Relaxed structures: InAl4P4Sb

In InAl4P4Sb, every P atom was replaced by N or As. Each began in the structure of InAl4P4Sb, and the atoms and the lattice relaxed within its symmetry.

InAl4P4Sb (R3m), relaxed in r2SCANh (our DFT code):
{"group": "R3m", "cell": {"a": 4.021, "c": 49.348}, "sites": [["Al", "3a", 0, 0, 0.2006], ["Al", "3a", 0, 0, 0.5968], ["Al", "3a", 0, 0, 0.8045], ["Al", "3a", 0, 0, 0.9928], ["In", "3a", 0, 0, 0.4044], ["P", "3a", 0, 0, 0.1525], ["P", "3a", 0, 0, 0.5487], ["P", "3a", 0, 0, 0.7569], ["P", "3a", 0, 0, 0.9448], ["Sb", "3a", 0, 0, 0.3479]]}

InAl4N4Sb (R3m), unstable to distortion according to a learned potential, relaxed in PBEsol (our DFT code):
{"group": "R3m", "cell": {"a": 3.177, "c": 48.041}, "sites": [["Al", "3a", 0, 0, 0.0311], ["Al", "3a", 0, 0, 0.1875], ["Al", "3a", 0, 0, 0.4164], ["Al", "3a", 0, 0, 0.802], ["In", "3a", 0, 0, 0.5799], ["N", "3a", 0, 0, 0.0706], ["N", "3a", 0, 0, 0.2261], ["N", "3a", 0, 0, 0.4556], ["N", "3a", 0, 0, 0.8412], ["Sb", "3a", 0, 0, 0.6397]]}

InAl4As4Sb (R3m), relaxed in r2SCAN (our DFT code):
{"group": "R3m", "cell": {"a": 4.144, "c": 50.803}, "sites": [["Al", "3a", 0, 0, 0.2006], ["Al", "3a", 0, 0, 0.5976], ["Al", "3a", 0, 0, 0.8038], ["Al", "3a", 0, 0, 0.9944], ["As", "3a", 0, 0, 0.1522], ["As", "3a", 0, 0, 0.5491], ["As", "3a", 0, 0, 0.7557], ["As", "3a", 0, 0, 0.946], ["In", "3a", 0, 0, 0.4029], ["Sb", "3a", 0, 0, 0.3476]]}

InAl4As4Sb (R3m), relaxed in PBEsol (our DFT code):
{"group": "R3m", "cell": {"a": 4.138, "c": 50.676}, "sites": [["Al", "3a", 0, 0, 0.2007], ["Al", "3a", 0, 0, 0.5977], ["Al", "3a", 0, 0, 0.8038], ["Al", "3a", 0, 0, 0.9945], ["As", "3a", 0, 0, 0.1521], ["As", "3a", 0, 0, 0.5491], ["As", "3a", 0, 0, 0.7556], ["As", "3a", 0, 0, 0.946], ["In", "3a", 0, 0, 0.4029], ["Sb", "3a", 0, 0, 0.3477]]}

InAl4As4Sb (R3m), relaxed in r2SCANh (our DFT code):
{"group": "R3m", "cell": {"a": 4.135, "c": 50.711}, "sites": [["Al", "3a", 0, 0, 0.2006], ["Al", "3a", 0, 0, 0.5976], ["Al", "3a", 0, 0, 0.8038], ["Al", "3a", 0, 0, 0.9945], ["As", "3a", 0, 0, 0.1521], ["As", "3a", 0, 0, 0.5491], ["As", "3a", 0, 0, 0.7557], ["As", "3a", 0, 0, 0.946], ["In", "3a", 0, 0, 0.4029], ["Sb", "3a", 0, 0, 0.3477]]}

InAl4As4Sb (R3m), relaxed in LDA (CP2K):
{"group": "R3m", "cell": {"a": 4.107, "c": 50.291}, "sites": [["Al", "3a", 0, 0, 0.2007], ["Al", "3a", 0, 0, 0.5977], ["Al", "3a", 0, 0, 0.8038], ["Al", "3a", 0, 0, 0.9947], ["As", "3a", 0, 0, 0.1521], ["As", "3a", 0, 0, 0.5491], ["As", "3a", 0, 0, 0.7556], ["As", "3a", 0, 0, 0.9461], ["In", "3a", 0, 0, 0.4027], ["Sb", "3a", 0, 0, 0.3476]]}

InAl4As4Sb (R3m), held on the lattice of InAl4P4Sb, relaxed in r2SCAN (our DFT code):
{"group": "R3m", "cell": {"a": 4.028, "c": 49.438}, "sites": [["Al", "3a", 0, 0, 0.2008], ["Al", "3a", 0, 0, 0.5976], ["Al", "3a", 0, 0, 0.8042], ["Al", "3a", 0, 0, 0.9941], ["As", "3a", 0, 0, 0.1522], ["As", "3a", 0, 0, 0.549], ["As", "3a", 0, 0, 0.756], ["As", "3a", 0, 0, 0.9457], ["In", "3a", 0, 0, 0.4027], ["Sb", "3a", 0, 0, 0.3477]]}

InAl4As4Sb (R3m), held on the lattice of InAl4P4Sb, relaxed in PBEsol (our DFT code):
{"group": "R3m", "cell": {"a": 4.018, "c": 49.271}, "sites": [["Al", "3a", 0, 0, 0.0058], ["Al", "3a", 0, 0, 0.1958], ["Al", "3a", 0, 0, 0.4024], ["Al", "3a", 0, 0, 0.7992], ["As", "3a", 0, 0, 0.0544], ["As", "3a", 0, 0, 0.2441], ["As", "3a", 0, 0, 0.4511], ["As", "3a", 0, 0, 0.8479], ["In", "3a", 0, 0, 0.5973], ["Sb", "3a", 0, 0, 0.6521]]}
